Relaxed structures: Cd3ZnS4

One point defect at a time was put into Cd3ZnS4: S vacancy; Zn vacancy; Cd vacancy. The perfect cell has 32 atoms. Its lattice was held, and the atoms relaxed.

A neutral S vacancy in Cd3ZnS4 (P-43m), 32-atom cell, relaxed in PBEsol:
{"group": "R3m", "cell": {"a": 16.135, "c": 9.881}, "sites": [["Cd", "9b", 0.0631, 0.1263, 0.1682], ["Cd", "9b", 0.1684, 0.0842, 0.8362], ["Cd", "18c", 0.0798, 0.4113, 0.1603], ["S", "9b", 0.003, 0.5015, 0.2622], ["S", "9b", 0.0877, 0.1755, 0.914], ["S", "9b", 0.1615, 0.0808, 0.5782], ["S", "18c", 0.0956, 0.4234, 0.9058], ["Zn", "3a", 0, 0, 0.5563], ["Zn", "9b", 0.1674, 0.3348, 0.8359]]}

A neutral Zn vacancy in Cd3ZnS4 (P-43m), 32-atom cell, spin-polarized, relaxed in PBEsol:
{"group": "I-43m", "cell": {"a": 11.409}, "sites": [["Cd", "24g", 0.0041, 0.2473, 0.7527], ["S", "8c", 0.1163, 0.1163, 0.8837], ["S", "24g", 0.1185, 0.1185, 0.3809], ["Zn", "6b", 0, 0, 0.5]]}

A neutral Cd vacancy in Cd3ZnS4 (P-43m), 32-atom cell, spin-polarized, relaxed in PBEsol:
{"group": "I-42m", "cell": {"a": 11.409, "c": 11.409}, "sites": [["Cd", "2a", 0, 0, 0], ["Cd", "4c", 0, 0.5, 0], ["Cd", "16j", 0.0029, 0.2451, 0.7415], ["S", "8i", 0.1272, 0.1272, 0.6063], ["S", "8i", 0.1307, 0.1307, 0.1219], ["S", "16j", 0.1295, 0.3657, 0.8801], ["Zn", "8i", 0.2496, 0.2496, 0.5025]]}
